Relaxed structures: SrCd

The amount of In in SrCd was varied, by putting it in place of one Cd atom in cells of 32, 16 and 8 atoms. In each cell the atoms and the lattice relaxed.

SrCd (Pm-3m), relaxed in PBE+D3(BJ) (GPAW):
{"group": "Pm-3m", "cell": {"a": 3.995}, "sites": [["Cd", "1a", 0, 0, 0], ["Sr", "1b", 0.5, 0.5, 0.5]]}

SrCd (Pm-3m), relaxed in r2SCAN+rVV10 (VASP):
{"group": "Pm-3m", "cell": {"a": 4.017}, "sites": [["Cd", "1a", 0, 0, 0], ["Sr", "1b", 0.5, 0.5, 0.5]]}

In substituting for Cd in SrCd (Pm-3m), 6.25% In, relaxed in PBEsol (VASP):
{"group": "Fm-3m", "cell": {"a": 15.906}, "sites": [["Cd", "4b", 0, 0, 0.5], ["Cd", "8c", 0.25, 0.25, 0.25], ["Cd", "24d", 0, 0.25, 0.25], ["Cd", "24e", 0, 0, 0.2489], ["In", "4a", 0, 0, 0], ["Sr", "32f", 0.125, 0.125, 0.375], ["Sr", "32f", 0.1252, 0.1252, 0.1252]]}

In substituting for Cd in SrCd (Pm-3m), 6.25% In, relaxed in RPBE (SIESTA):
{"group": "Fm-3m", "cell": {"a": 16.233}, "sites": [["Cd", "4b", 0, 0, 0.5], ["Cd", "8c", 0.25, 0.25, 0.25], ["Cd", "24d", 0, 0.25, 0.25], ["Cd", "24e", 0, 0, 0.2505], ["In", "4a", 0, 0, 0], ["Sr", "32f", 0.1251, 0.1251, 0.3749], ["Sr", "32f", 0.1252, 0.1252, 0.1252]]}

In substituting for Cd in SrCd (Pm-3m), 12.5% In, relaxed in PBEsol (VASP):
{"group": "Pm-3m", "cell": {"a": 7.959}, "sites": [["Cd", "1b", 0.5, 0.5, 0.5], ["Cd", "3c", 0, 0.5, 0.5], ["Cd", "3d", 0, 0, 0.5], ["In", "1a", 0, 0, 0], ["Sr", "8g", 0.2499, 0.2499, 0.2499]]}

In substituting for Cd in SrCd (Pm-3m), 12.5% In, relaxed in RPBE (SIESTA):
{"group": "Pm-3m", "cell": {"a": 8.138}, "sites": [["Cd", "1b", 0.5, 0.5, 0.5], ["Cd", "3c", 0, 0.5, 0.5], ["Cd", "3d", 0, 0, 0.5], ["In", "1a", 0, 0, 0], ["Sr", "8g", 0.2497, 0.2497, 0.2497]]}

In substituting for Cd in SrCd (Pm-3m), 25% In, relaxed in PBEsol (VASP):
{"group": "Im-3m", "cell": {"a": 7.968}, "sites": [["Cd", "6b", 0, 0, 0.5], ["In", "2a", 0, 0, 0], ["Sr", "8c", 0.25, 0.25, 0.25]]}

In substituting for Cd in SrCd (Pm-3m), 25% In, relaxed in PBE+D3(BJ) (GPAW):
{"group": "Im-3m", "cell": {"a": 7.996}, "sites": [["Cd", "6b", 0, 0, 0.5], ["In", "2a", 0, 0, 0], ["Sr", "8c", 0.25, 0.25, 0.25]]}

In substituting for Cd in SrCd (Pm-3m), 25% In, relaxed in r2SCAN+rVV10 (VASP):
{"group": "Im-3m", "cell": {"a": 8.038}, "sites": [["Cd", "6b", 0, 0, 0.5], ["In", "2a", 0, 0, 0], ["Sr", "8c", 0.25, 0.25, 0.25]]}

In substituting for Cd in SrCd (Pm-3m), 25% In, relaxed in RPBE (SIESTA):
{"group": "Im-3m", "cell": {"a": 8.183}, "sites": [["Cd", "6b", 0, 0, 0.5], ["In", "2a", 0, 0, 0], ["Sr", "8c", 0.25, 0.25, 0.25]]}
